Crystal record: LiMgRh2Zn2 (P1)

LiMgRh2Zn2 was derived from MgRhZn (Amm2) by replacing 50% of the Mg by Li in an ordered pattern.

Structure relaxed by r2SCAN in our DFT code. Also run on that structure: the hybrid HSE06 (our DFT code) and the hybrid HSE12+SOC (our DFT code). Relaxed separately: PBEsol (our DFT code).

Computing times, on virtual CPUs of a shared AMD EPYC server
Method | k-points | One run
r2SCAN (our DFT code) | 7×7×5 | 3.8 min on 1 CPU
r2SCAN (GPAW) | 7×7×5 | not given
PBEsol (our DFT code) | 7×7×5 | 2.9 min on 1 CPU
r2SCAN+SOC (our DFT code) | 7×7×5 | 2.9 min on 4 CPUs
HSE06 (our DFT code) | 7×7×5 | 2.2 min on 8 CPUs
HSE12+SOC (our DFT code) | 7×7×5 | 13 min on 16 CPUs
One run is the wall time to compute the 12-atom cell from scratch, at fixed geometry with those k-points, plus any analysis of its bands, orbitals and charges, which differs between methods.

HSE06 tends to make a metal's bands too wide and its moments too large, so a GGA is often nearer to measurement. HSE12+SOC tends to make a metal's bands too wide and its moments too large, so a GGA is often nearer to measurement. HSE12 is a refit of the screened hybrid HSE06, with more exact exchange. The density of states is a broadened average over interpolated bands, and can be 20% or more from the value at the Fermi level itself.

data_LiMgRh2Zn2
_symmetry_space_group_name_H-M 'P1'
_symmetry_Int_Tables_number 1
_cell_length_a 5.172
_cell_length_b 5.174
_cell_length_c 6.715
_cell_angle_alpha 97.36
_cell_angle_beta 97.54
_cell_angle_gamma 108.63
loop_
_atom_site_label
_atom_site_fract_x
_atom_site_fract_y
_atom_site_fract_z
Li1 0.9952 0.0024 0.9993
Mg1 0.503 0.5011 0.002
Li2 0.3602 0.8413 0.404
Mg2 0.8449 0.3552 0.3995
Zn1 0.8547 0.8484 0.3357
Zn2 0.3204 0.316 0.3368
Zn3 0.1879 0.7009 0.7453
Zn4 0.6829 0.1743 0.749
Rh1 0.1605 0.1721 0.6659
Rh2 0.6682 0.6616 0.6615
Rh3 0.0214 0.5223 0.0704
Rh4 0.5118 0.0154 0.0747

Method | Formation energy (eV/atom) | Volume per atom (Å³) | Density of states within 0.4 eV of E_F (states/eV per atom)
r2SCAN | −0.361 | 13.83 | 0.36
HSE06 | n/a | n/a | 0.28
PBEsol | −0.313 | 13.67 | 0.42
HSE12+SOC | n/a | n/a | 0.26

It has no band gap in r2SCAN. It has none in HSE06 or HSE12+SOC either.

At 0 K, the machine-learned potential PET-MAD-S 1.6 finds no imaginary vibration in a supercell of 48 atoms.